Relaxed structures: NbPd4

Biaxial strain was applied to NbPd4 in the (001) plane. Positive strain is tensile. The atoms and the rest of the lattice relaxed, so that the only stress is the imposed one.

NbPd4 (I4/m), relaxed in r2SCAN-L (VASP):
{"group": "I4/m", "cell": {"a": 6.333, "c": 3.876}, "sites": [["Nb", "2a", 0, 0, 0], ["Pd", "8h", 0.1002, 0.7035, 0.5]]}

NbPd4 (I4/m), relaxed in AM05 (SIESTA):
{"group": "I4/m", "cell": {"a": 6.226, "c": 3.832}, "sites": [["Nb", "2a", 0, 0, 0], ["Pd", "8h", 0.1, 0.7025, 0.5]]}

NbPd4 (I4/m), -0.5% biaxial strain in the (001) plane, relaxed in r2SCAN (our DFT code):
{"group": "I4/m", "cell": {"a": 6.264, "c": 3.873}, "sites": [["Nb", "2a", 0, 0, 0], ["Pd", "8h", 0.1004, 0.7031, 0.5]]}

NbPd4 (I4/m), -0.5% biaxial strain in the (001) plane, relaxed in PBEsol (our DFT code):
{"group": "I4/m", "cell": {"a": 6.204, "c": 3.864}, "sites": [["Nb", "2a", 0, 0, 0], ["Pd", "8h", 0.1005, 0.7026, 0.5]]}

NbPd4 (I4/m), -0.5% biaxial strain in the (001) plane, relaxed in r2SCAN-L (VASP):
{"group": "I4/m", "cell": {"a": 6.302, "c": 3.901}, "sites": [["Nb", "2a", 0, 0, 0], ["Pd", "8h", 0.1006, 0.7031, 0.5]]}

NbPd4 (I4/m), -0.5% biaxial strain in the (001) plane, relaxed in HSE06 (our DFT code):
{"group": "I4/m", "cell": {"a": 6.268, "c": 3.844}, "sites": [["Nb", "2a", 0, 0, 0], ["Pd", "8h", 0.1001, 0.7043, 0.5]]}

NbPd4 (I4/m), -0.5% biaxial strain in the (001) plane, relaxed in AM05 (SIESTA):
{"group": "I4/m", "cell": {"a": 6.196, "c": 3.857}, "sites": [["Nb", "2a", 0, 0, 0], ["Pd", "8h", 0.1003, 0.7023, 0.5]]}

NbPd4 (I4/m), -1% biaxial strain in the (001) plane, relaxed in r2SCAN (our DFT code):
{"group": "I4/m", "cell": {"a": 6.232, "c": 3.899}, "sites": [["Nb", "2a", 0, 0, 0], ["Pd", "8h", 0.1008, 0.7027, 0.5]]}

NbPd4 (I4/m), -1% biaxial strain in the (001) plane, relaxed in PBEsol (our DFT code):
{"group": "I4/m", "cell": {"a": 6.172, "c": 3.889}, "sites": [["Nb", "2a", 0, 0, 0], ["Pd", "8h", 0.1008, 0.7023, 0.5]]}

NbPd4 (I4/m), -1% biaxial strain in the (001) plane, relaxed in r2SCAN-L (VASP):
{"group": "I4/m", "cell": {"a": 6.27, "c": 3.927}, "sites": [["Nb", "2a", 0, 0, 0], ["Pd", "8h", 0.1009, 0.7028, 0.5]]}

NbPd4 (I4/m), -1% biaxial strain in the (001) plane, relaxed in HSE06 (our DFT code):
{"group": "I4/m", "cell": {"a": 6.237, "c": 3.87}, "sites": [["Nb", "2a", 0, 0, 0], ["Pd", "8h", 0.1005, 0.7039, 0.5]]}

NbPd4 (I4/m), -1% biaxial strain in the (001) plane, relaxed in AM05 (SIESTA):
{"group": "I4/m", "cell": {"a": 6.165, "c": 3.881}, "sites": [["Nb", "2a", 0, 0, 0], ["Pd", "8h", 0.1006, 0.702, 0.5]]}

NbPd4 (I4/m), -1.5% biaxial strain in the (001) plane, relaxed in r2SCAN (our DFT code):
{"group": "I4/m", "cell": {"a": 6.201, "c": 3.926}, "sites": [["Nb", "2a", 0, 0, 0], ["Pd", "8h", 0.1012, 0.7024, 0.5]]}

NbPd4 (I4/m), -1.5% biaxial strain in the (001) plane, relaxed in PBEsol (our DFT code):
{"group": "I4/m", "cell": {"a": 6.141, "c": 3.913}, "sites": [["Nb", "2a", 0, 0, 0], ["Pd", "8h", 0.101, 0.702, 0.5]]}

NbPd4 (I4/m), -1.5% biaxial strain in the (001) plane, relaxed in r2SCAN-L (VASP):
{"group": "I4/m", "cell": {"a": 6.239, "c": 3.954}, "sites": [["Nb", "2a", 0, 0, 0], ["Pd", "8h", 0.1013, 0.7025, 0.5]]}

NbPd4 (I4/m), -1.5% biaxial strain in the (001) plane, relaxed in HSE06 (our DFT code):
{"group": "I4/m", "cell": {"a": 6.205, "c": 3.897}, "sites": [["Nb", "2a", 0, 0, 0], ["Pd", "8h", 0.101, 0.7035, 0.5]]}

NbPd4 (I4/m), -1.5% biaxial strain in the (001) plane, relaxed in AM05 (SIESTA):
{"group": "I4/m", "cell": {"a": 6.133, "c": 3.907}, "sites": [["Nb", "2a", 0, 0, 0], ["Pd", "8h", 0.1008, 0.7017, 0.5]]}

NbPd4 (I4/m), -1.5% biaxial strain in the (001) plane, other dimensions held, relaxed in r2SCAN (our DFT code):
{"group": "I4/m", "cell": {"a": 6.201, "c": 3.848}, "sites": [["Nb", "2a", 0, 0, 0], ["Pd", "8h", 0.1004, 0.7025, 0.5]]}

NbPd4 (I4/m), -1.5% biaxial strain in the (001) plane, other dimensions held, relaxed in PBEsol (our DFT code):
{"group": "I4/m", "cell": {"a": 6.141, "c": 3.838}, "sites": [["Nb", "2a", 0, 0, 0], ["Pd", "8h", 0.1003, 0.7022, 0.5]]}

NbPd4 (I4/m), -1.5% biaxial strain in the (001) plane, other dimensions held, relaxed in r2SCAN-L (VASP):
{"group": "I4/m", "cell": {"a": 6.239, "c": 3.875}, "sites": [["Nb", "2a", 0, 0, 0], ["Pd", "8h", 0.1005, 0.7026, 0.5]]}

NbPd4 (I4/m), -1.5% biaxial strain in the (001) plane, other dimensions held, relaxed in HSE06 (our DFT code):
{"group": "I4/m", "cell": {"a": 6.205, "c": 3.818}, "sites": [["Nb", "2a", 0, 0, 0], ["Pd", "8h", 0.1, 0.7036, 0.5]]}

NbPd4 (I4/m), -1.5% biaxial strain in the (001) plane, other dimensions held, relaxed in AM05 (SIESTA):
{"group": "I4/m", "cell": {"a": 6.133, "c": 3.831}, "sites": [["Nb", "2a", 0, 0, 0], ["Pd", "8h", 0.1002, 0.7018, 0.5]]}
